Relaxed structures: CdI2

Biaxial strain was applied to a sheet of CdI2 in its plane. Positive strain is tensile. Only the atoms relaxed in the strained cells.

A sheet of CdI2, -0.8% biaxial strain in its plane, relaxed in PBEsol (Quantum ESPRESSO):
3
Lattice="4.1898 0 0 -2.0949 3.6285 0 0 0 16.4604" pbc="T T F"
I 0 0 6.509
Cd 0 2.419 8.231
I 2.095 1.21 9.952

A sheet of CdI2, +0.8% biaxial strain in its plane, relaxed in PBEsol (Quantum ESPRESSO):
3
Lattice="4.2574 0 0 -2.1287 3.687 0 0 0 16.4604" pbc="T T F"
I 0 0 6.54
Cd 0 2.458 8.231
I 2.129 1.229 9.921

A sheet of CdI2, +1.6% biaxial strain in its plane, relaxed in PBEsol (Quantum ESPRESSO):
3
Lattice="4.2912 0 0 -2.1456 3.7163 0 0 0 16.4604" pbc="T T F"
I 0 0 6.555
Cd 0 2.478 8.231
I 2.146 1.239 9.906
